Relaxed structures: IrRhZnAl

In IrRhZnAl, one Rh atom in 8 was replaced by Ni, Ag or Pt. All runs used one cell of 32 atoms, in which the atoms and the lattice relaxed.

IrRhZnAl (F-43m), relaxed in optPBE-vdW (VASP):
{"group": "F-43m", "cell": {"a": 6.051}, "sites": [["Al", "4c", 0.25, 0.25, 0.25], ["Ir", "4b", 0, 0, 0.5], ["Rh", "4a", 0, 0, 0], ["Zn", "4d", 0.25, 0.25, 0.75]]}

IrRhZnAl (F-43m), relaxed in r2SCAN+rVV10 (our DFT code):
{"group": "F-43m", "cell": {"a": 5.958}, "sites": [["Al", "4c", 0.25, 0.25, 0.25], ["Ir", "4b", 0, 0, 0.5], ["Rh", "4a", 0, 0, 0], ["Zn", "4d", 0.25, 0.25, 0.75]]}

IrRhZnAl (F-43m), relaxed in HSE06 (our DFT code):
{"group": "F-43m", "cell": {"a": 5.97}, "sites": [["Al", "4c", 0.25, 0.25, 0.25], ["Ir", "4b", 0, 0, 0.5], ["Rh", "4a", 0, 0, 0], ["Zn", "4d", 0.25, 0.25, 0.75]]}

Ni substituting for Rh in IrRhZnAl (F-43m), 1 in 8, relaxed in r2SCAN (our DFT code):
{"group": "F-43m", "cell": {"a": 11.927}, "sites": [["Al", "16e", 0.1253, 0.1253, 0.8747], ["Al", "16e", 0.1254, 0.1254, 0.3746], ["Ir", "4c", 0.25, 0.25, 0.25], ["Ir", "4d", 0.25, 0.25, 0.75], ["Ir", "24f", 0, 0, 0.2484], ["Ni", "4a", 0, 0, 0], ["Rh", "4b", 0, 0, 0.5], ["Rh", "24g", 0.0004, 0.25, 0.25], ["Zn", "16e", 0.1236, 0.1236, 0.1236], ["Zn", "16e", 0.125, 0.125, 0.625]]}

Ni substituting for Rh in IrRhZnAl (F-43m), 1 in 8, relaxed in PBEsol (our DFT code):
{"group": "F-43m", "cell": {"a": 11.897}, "sites": [["Al", "16e", 0.1252, 0.1252, 0.8748], ["Al", "16e", 0.1254, 0.1254, 0.3746], ["Ir", "4c", 0.25, 0.25, 0.25], ["Ir", "4d", 0.25, 0.25, 0.75], ["Ir", "24f", 0, 0, 0.2486], ["Ni", "4a", 0, 0, 0], ["Rh", "4b", 0, 0, 0.5], ["Rh", "24g", 0.0004, 0.25, 0.25], ["Zn", "16e", 0.1235, 0.1235, 0.1235], ["Zn", "16e", 0.1251, 0.1251, 0.6251]]}

Ni substituting for Rh in IrRhZnAl (F-43m), 1 in 8, relaxed in optPBE-vdW (VASP):
{"group": "F-43m", "cell": {"a": 12.08}, "sites": [["Al", "16e", 0.1254, 0.1254, 0.8746], ["Al", "16e", 0.1254, 0.1254, 0.3746], ["Ir", "4c", 0.25, 0.25, 0.25], ["Ir", "4d", 0.25, 0.25, 0.75], ["Ir", "24f", 0, 0, 0.2484], ["Ni", "4a", 0, 0, 0], ["Rh", "4b", 0, 0, 0.5], ["Rh", "24g", 0.0005, 0.25, 0.25], ["Zn", "16e", 0.1236, 0.1236, 0.1236], ["Zn", "16e", 0.125, 0.125, 0.625]]}

Ni substituting for Rh in IrRhZnAl (F-43m), 1 in 8, relaxed in r2SCAN+rVV10 (our DFT code):
{"group": "F-43m", "cell": {"a": 11.892}, "sites": [["Al", "16e", 0.1253, 0.1253, 0.8747], ["Al", "16e", 0.1254, 0.1254, 0.3746], ["Ir", "4c", 0.25, 0.25, 0.25], ["Ir", "4d", 0.25, 0.25, 0.75], ["Ir", "24f", 0, 0, 0.2484], ["Ni", "4a", 0, 0, 0], ["Rh", "4b", 0, 0, 0.5], ["Rh", "24g", 0.0004, 0.25, 0.25], ["Zn", "16e", 0.1236, 0.1236, 0.1236], ["Zn", "16e", 0.125, 0.125, 0.625]]}

Ni substituting for Rh in IrRhZnAl (F-43m), 1 in 8, relaxed in HSE06 (our DFT code):
{"group": "F-43m", "cell": {"a": 11.919}, "sites": [["Al", "16e", 0.1255, 0.1255, 0.3745], ["Al", "16e", 0.1257, 0.1257, 0.8743], ["Ir", "4c", 0.25, 0.25, 0.25], ["Ir", "4d", 0.25, 0.25, 0.75], ["Ir", "24f", 0, 0, 0.2484], ["Ni", "4a", 0, 0, 0], ["Rh", "4b", 0, 0, 0.5], ["Rh", "24g", 0.0004, 0.25, 0.25], ["Zn", "16e", 0.1238, 0.1238, 0.1238], ["Zn", "16e", 0.125, 0.125, 0.625]]}

Ag substituting for Rh in IrRhZnAl (F-43m), 1 in 8, relaxed in r2SCAN (our DFT code):
{"group": "F-43m", "cell": {"a": 11.984}, "sites": [["Ag", "4a", 0, 0, 0], ["Al", "16e", 0.125, 0.125, 0.375], ["Al", "16e", 0.1288, 0.1288, 0.8712], ["Ir", "4c", 0.25, 0.25, 0.25], ["Ir", "4d", 0.25, 0.25, 0.75], ["Ir", "24f", 0, 0, 0.2488], ["Rh", "4b", 0, 0, 0.5], ["Rh", "24g", 0.0002, 0.25, 0.25], ["Zn", "16e", 0.1246, 0.1246, 0.6246], ["Zn", "16e", 0.1267, 0.1267, 0.1267]]}

Ag substituting for Rh in IrRhZnAl (F-43m), 1 in 8, relaxed in PBEsol (our DFT code):
{"group": "F-43m", "cell": {"a": 11.951}, "sites": [["Ag", "4a", 0, 0, 0], ["Al", "16e", 0.1249, 0.1249, 0.3751], ["Al", "16e", 0.1286, 0.1286, 0.8714], ["Ir", "4c", 0.25, 0.25, 0.25], ["Ir", "4d", 0.25, 0.25, 0.75], ["Ir", "24f", 0, 0, 0.2488], ["Rh", "4b", 0, 0, 0.5], ["Rh", "24g", 0.0002, 0.25, 0.25], ["Zn", "16e", 0.1246, 0.1246, 0.6246], ["Zn", "16e", 0.1266, 0.1266, 0.1266]]}

Ag substituting for Rh in IrRhZnAl (F-43m), 1 in 8, relaxed in optPBE-vdW (VASP):
{"group": "F-43m", "cell": {"a": 12.137}, "sites": [["Ag", "4a", 0, 0, 0], ["Al", "16e", 0.1249, 0.1249, 0.3751], ["Al", "16e", 0.1289, 0.1289, 0.8711], ["Ir", "4c", 0.25, 0.25, 0.25], ["Ir", "4d", 0.25, 0.25, 0.75], ["Ir", "24f", 0, 0, 0.2487], ["Rh", "4b", 0, 0, 0.5], ["Rh", "24g", 0.0002, 0.25, 0.25], ["Zn", "16e", 0.1245, 0.1245, 0.6245], ["Zn", "16e", 0.1267, 0.1267, 0.1267]]}

Ag substituting for Rh in IrRhZnAl (F-43m), 1 in 8, relaxed in r2SCAN+rVV10 (our DFT code):
{"group": "F-43m", "cell": {"a": 11.949}, "sites": [["Ag", "4a", 0, 0, 0], ["Al", "16e", 0.125, 0.125, 0.375], ["Al", "16e", 0.1287, 0.1287, 0.8713], ["Ir", "4c", 0.25, 0.25, 0.25], ["Ir", "4d", 0.25, 0.25, 0.75], ["Ir", "24f", 0, 0, 0.2488], ["Rh", "4b", 0, 0, 0.5], ["Rh", "24g", 0.0002, 0.25, 0.25], ["Zn", "16e", 0.1246, 0.1246, 0.6246], ["Zn", "16e", 0.1267, 0.1267, 0.1267]]}

Ag substituting for Rh in IrRhZnAl (F-43m), 1 in 8, relaxed in HSE06 (our DFT code):
{"group": "F-43m", "cell": {"a": 11.978}, "sites": [["Ag", "4a", 0, 0, 0], ["Al", "16e", 0.1251, 0.1251, 0.3749], ["Al", "16e", 0.1292, 0.1292, 0.8708], ["Ir", "4c", 0.25, 0.25, 0.25], ["Ir", "4d", 0.25, 0.25, 0.75], ["Ir", "24f", 0, 0, 0.2489], ["Rh", "4b", 0, 0, 0.5], ["Rh", "24g", 0.0001, 0.25, 0.25], ["Zn", "16e", 0.1246, 0.1246, 0.6246], ["Zn", "16e", 0.1269, 0.1269, 0.1269]]}

Pt substituting for Rh in IrRhZnAl (F-43m), 1 in 8, relaxed in r2SCAN (our DFT code):
{"group": "F-43m", "cell": {"a": 11.962}, "sites": [["Al", "16e", 0.125, 0.125, 0.375], ["Al", "16e", 0.1266, 0.1266, 0.8734], ["Ir", "4c", 0.25, 0.25, 0.25], ["Ir", "4d", 0.25, 0.25, 0.75], ["Ir", "24f", 0, 0, 0.2494], ["Pt", "4a", 0, 0, 0], ["Rh", "4b", 0, 0, 0.5], ["Rh", "24g", 0.0001, 0.25, 0.75], ["Zn", "16e", 0.1249, 0.1249, 0.6249], ["Zn", "16e", 0.1262, 0.1262, 0.1262]]}

Pt substituting for Rh in IrRhZnAl (F-43m), 1 in 8, relaxed in PBEsol (our DFT code):
{"group": "F-43m", "cell": {"a": 11.932}, "sites": [["Al", "16e", 0.125, 0.125, 0.375], ["Al", "16e", 0.1266, 0.1266, 0.8734], ["Ir", "4c", 0.25, 0.25, 0.25], ["Ir", "4d", 0.25, 0.25, 0.75], ["Ir", "24f", 0, 0, 0.2493], ["Pt", "4a", 0, 0, 0], ["Rh", "4b", 0, 0, 0.5], ["Rh", "24g", 0, 0.25, 0.75], ["Zn", "16e", 0.1249, 0.1249, 0.6249], ["Zn", "16e", 0.1262, 0.1262, 0.1262]]}

Pt substituting for Rh in IrRhZnAl (F-43m), 1 in 8, relaxed in optPBE-vdW (VASP):
{"group": "F-43m", "cell": {"a": 12.115}, "sites": [["Al", "16e", 0.125, 0.125, 0.375], ["Al", "16e", 0.1267, 0.1267, 0.8733], ["Ir", "4c", 0.25, 0.25, 0.25], ["Ir", "4d", 0.25, 0.25, 0.75], ["Ir", "24f", 0, 0, 0.2495], ["Pt", "4a", 0, 0, 0], ["Rh", "4b", 0, 0, 0.5], ["Rh", "24g", 0.0001, 0.25, 0.75], ["Zn", "16e", 0.1249, 0.1249, 0.6249], ["Zn", "16e", 0.1263, 0.1263, 0.1263]]}

Pt substituting for Rh in IrRhZnAl (F-43m), 1 in 8, relaxed in r2SCAN+rVV10 (our DFT code):
{"group": "F-43m", "cell": {"a": 11.928}, "sites": [["Al", "16e", 0.125, 0.125, 0.375], ["Al", "16e", 0.1266, 0.1266, 0.8734], ["Ir", "4c", 0.25, 0.25, 0.25], ["Ir", "4d", 0.25, 0.25, 0.75], ["Ir", "24f", 0, 0, 0.2494], ["Pt", "4a", 0, 0, 0], ["Rh", "4b", 0, 0, 0.5], ["Rh", "24g", 0.0001, 0.25, 0.75], ["Zn", "16e", 0.1249, 0.1249, 0.6249], ["Zn", "16e", 0.1262, 0.1262, 0.1262]]}

Pt substituting for Rh in IrRhZnAl (F-43m), 1 in 8, relaxed in HSE06 (our DFT code):
{"group": "F-43m", "cell": {"a": 11.953}, "sites": [["Al", "16e", 0.125, 0.125, 0.375], ["Al", "16e", 0.1268, 0.1268, 0.8732], ["Ir", "4c", 0.25, 0.25, 0.25], ["Ir", "4d", 0.25, 0.25, 0.75], ["Ir", "24f", 0, 0, 0.2493], ["Pt", "4a", 0, 0, 0], ["Rh", "4b", 0, 0, 0.5], ["Rh", "24g", 0.0001, 0.25, 0.75], ["Zn", "16e", 0.1248, 0.1248, 0.6248], ["Zn", "16e", 0.1263, 0.1263, 0.1263]]}
